Ta3Nb3P4N2 (C2)

This crystal was derived from TaNbP2 (C2; itself made from NbP by substitution) by replacing 33.3% of the P by N in an ordered pattern.

Method
PBE: plane-wave DFT (VASP), gave the structure
PET-OMAD-S: machine-learned potential, relaxed for itself

Computing times, on virtual CPUs of a shared server
Method | k-points | One run
PBE (VASP) | 8×8×5 | 3 min on 6 CPUs
LAK (VASP) | 8×8×5 | 6 min on 8 CPUs
PET-OMAD-S | n/a | under 1 s on 1 CPU
One run is the wall time to compute the 12-atom cell from scratch, at fixed geometry with those k-points, plus any analysis of its bands, orbitals and charges, which differs between methods.

The formation energy's elemental references include orthorhombic P.

Structure
data_Ta3Nb3P4N2
_symmetry_space_group_name_H-M 'C2'
_symmetry_Int_Tables_number 5
_cell_length_a 4.543
_cell_length_b 11.182
_cell_length_c 7.153
_cell_angle_alpha 90
_cell_angle_beta 108.49
_cell_angle_gamma 90
loop_
_atom_site_label
_atom_site_fract_x
_atom_site_fract_y
_atom_site_fract_z
N1 0 0.0811 0
P1 0.3405 0.3322 0.1551
P2 0.3165 0.083 0.6558
N2 0 0.3352 0.5
Nb1 0 0.5084 0
Nb2 0.1414 0.2452 0.8216
Ta1 0.1777 0.9953 0.3206
Ta2 0 0.7597 0.5

Ta has 2 N at 2.38 to 2.42 and 4 P at 2.43 to 2.54 Å; Nb has 2 N at 2.40 to 2.43 and 4 P at 2.43 to 2.53 Å.

Stability
At 0 K, PET-OMAD-S finds no imaginary vibration in a supercell of 48 atoms. Its PBE energy of mixing from TaNbP2 and TaNbN2 in the C2 structure is +254 meV/atom.

Properties
Formation energy (eV/atom): PBE gives −0.787, PET-OMAD-S gives −0.900
Volume per atom (Å³): PBE gives 14.36, PET-OMAD-S gives 13.99
Bulk modulus (GPa): PET-OMAD-S gives 221

It has no band gap in PBE.